Relaxed structures: Ge3C5

In Ge3C5, every Ge atom was replaced by Si, Sn or Pb. Each began in the structure of Ge3C5, and the atoms and the lattice relaxed within its symmetry.

Si3C5 (Cm), relaxed in rev-vdW-DF2 (VASP):
{"group": "Cm", "cell": {"a": 11.826, "b": 3.015, "c": 5.206, "beta": 93.68}, "sites": [["C", "2a", 0.0923, 0, 0.556], ["C", "2a", 0.1204, 0.5, 0.4112], ["C", "2a", 0.1321, 0.5, 0.1471], ["C", "2a", 0.3596, 0, 0.8584], ["C", "2a", 0.3696, 0, 0.5972], ["Si", "2a", 0.0998, 0, 0.9427], ["Si", "2a", 0.4026, 0.5, 0.0296], ["Si", "2a", 0.4236, 0.5, 0.4577]]}

Si3C5 (Cm), held on the lattice of Ge3C5, relaxed in rev-vdW-DF2 (VASP):
{"group": "Cm", "cell": {"a": 12.198, "b": 3.119, "c": 5.377, "beta": 94.39}, "sites": [["C", "2a", 0.0876, 0, 0.5538], ["C", "2a", 0.1162, 0.5, 0.4075], ["C", "2a", 0.1264, 0.5, 0.1509], ["C", "2a", 0.3685, 0, 0.8541], ["C", "2a", 0.3773, 0, 0.6], ["Si", "2a", 0.0953, 0, 0.9498], ["Si", "2a", 0.4045, 0.5, 0.0271], ["Si", "2a", 0.4243, 0.5, 0.4568]]}
